Relaxed structures: PtPb

The outermost plane of Pb on both faces of a (10-10) film of PtPb was replaced by Sn, Sb or Bi. The film has 12 atoms in its cell. They relaxed, at the in-plane lattice that an earlier step gave it.

A (10-10) film of PtPb, about 11 Å thick, relaxed in PBE (GPAW):
12
Lattice="4.3868 0 0 0 5.5484 0 0 0 23.1441" pbc="T T F"
Pb 0 1.387 6.654
Pt 2.193 2.787 7.891
Pt 2.193 5.535 7.891
Pb 0 4.161 9.051
Pb 2.193 1.387 10.331
Pt 0 0 11.572
Pt 0 2.774 11.572
Pb 2.193 4.161 12.813
Pb 0 1.387 14.093
Pt 2.193 0.013 15.253
Pt 2.193 2.761 15.253
Pb 0 4.161 16.49

A (10-10) film of PtPb, about 11 Å thick, with Sn for the outermost Pb, relaxed in PBE (GPAW):
12
Lattice="4.3868 0 0 0 5.5484 0 0 0 22.9099" pbc="T T F"
Sn 0 1.387 6.776
Pt 2.193 2.784 7.699
Pt 2.193 5.539 7.699
Pb 0 4.161 8.934
Pb 2.193 1.387 10.194
Pt 0 0 11.455
Pt 0 2.774 11.455
Pb 2.193 4.161 12.715
Pb 0 1.387 13.976
Pt 2.193 0.009 15.211
Pt 2.193 2.765 15.211
Sn 0 4.161 16.134

A (10-10) film of PtPb, about 11 Å thick, with Sb for the outermost Pb, relaxed in PBE (GPAW):
12
Lattice="4.3868 0 0 0 5.5484 0 0 0 22.9099" pbc="T T F"
Sb 0 1.387 6.724
Pt 2.193 0 7.739
Pt 2.193 2.775 7.739
Pb 0 4.161 8.9
Pb 2.193 1.387 10.218
Pt 0 0 11.455
Pt 0 2.774 11.455
Pb 2.193 4.161 12.692
Pb 0 1.387 14.01
Pt 2.193 0 15.171
Pt 2.193 2.774 15.171
Sb 0 4.161 16.186

A (10-10) film of PtPb, about 11 Å thick, with Bi for the outermost Pb, relaxed in PBE (GPAW):
12
Lattice="4.3868 0 0 0 5.5484 0 0 0 22.9099" pbc="T T F"
Bi 0 1.387 6.58
Pt 2.193 2.789 7.758
Pt 2.193 5.533 7.758
Pb 0 4.161 8.906
Pb 2.193 1.387 10.215
Pt 0 0 11.455
Pt 0 2.774 11.455
Pb 2.193 4.161 12.695
Pb 0 1.387 14.003
Pt 2.193 0.015 15.152
Pt 2.193 2.759 15.152
Bi 0 4.161 16.33
